Trigonal Ba2PdTe from first principles

Ba2PdTe was modelled from Ba2PdSe (R-3m) by replacing Se by Te.

Method
VASP relaxed the cell in HSE06, with PBE PAW potentials (Pd, Te_GW, Ba_sv_GW), a 520 eV cutoff, Gaussian smearing of 0.02 eV, 25% exact exchange screened at 0.2 1/Å, and energies, forces and stresses corrected to twice the k-points along each axis by r2SCAN's change. That geometry also served for RPA@r2SCAN (VASP). A copy was also relaxed with r2SCAN (VASP).

Computing times, on virtual CPUs of a shared Intel Xeon server
Method | k-points | One run
HSE06 (VASP) | 3×3×3 | 6.3 min on 1 CPU
r2SCAN (VASP) | 7×7×7 | 4.2 min on 1 CPU
r2SCAN+rVV10 (VASP) | 7×7×7 | 3.6 min on 2 CPUs
rMS-RPBEl (VASP) | 7×7×7 | 3.4 min on 1 CPU
M05 (VASP) | 4×4×4 | 7.6 min on 8 CPUs
RPA@r2SCAN (VASP) | n/a | 83 min on 16 CPUs
One run is the wall time to compute the 4-atom cell from scratch, at fixed geometry with those k-points, plus any analysis of its bands, orbitals and charges, which differs between methods. Semilocal runs correct the energies, forces and stresses of HSE06 (VASP) for a coarse k-mesh, and a single run's time leaves them out. The RPA's time for a cell covers about twenty starts of its program, on the primitive cell and several k-meshes, which count as one run.

Spin-orbit coupling is left out of the properties listed below, though the crystal holds Te. The RPA's numerical error is about 5 meV per atom in a crystal with a clear gap and 15 in one without, or at times three times that, so it doesn't resolve smaller differences. The HSE06 k-mesh is coarse, which can put its gap about 0.1 eV off.

Structure
The crystal is trigonal (R-3m). Its primitive cell in POSCAR format:
Ba2PdTe
1.0
-2.3996 4.1562 0
2.3996 4.1562 0
-2.3996 -1.3854 -7.9183
Te Pd Ba
1 1 2
Direct
0.5 0 0.5
0 0 0
0.2549 0.4902 0.2353
0.7451 0.5098 0.7647

Properties
Property | Method and value
Band gap (eV) | HSE06 gives 1.13, r2SCAN gives 1.01
Formation energy (eV/atom) | HSE06 gives −1.262, r2SCAN gives −1.239, RPA@r2SCAN gives −1.255
Volume per atom (Å³) | HSE06 gives 39.48, r2SCAN gives 39.26
Bulk modulus (GPa) | HSE06 gives 28, r2SCAN gives 30
Harmonic-mean electron mass (m_e) | r2SCAN gives 0.291

M05 typically makes a semiconductor's gap 0.8 eV too wide. The hybrid M05 in the program VASP disagrees on the band gap, giving 1.65 eV. Local-orbital LDA in the program SIESTA disagrees on the band gap, giving 0.57 eV.

Stability
At 0 K, PBEsol in the program VASP finds no imaginary vibration at the zone centre.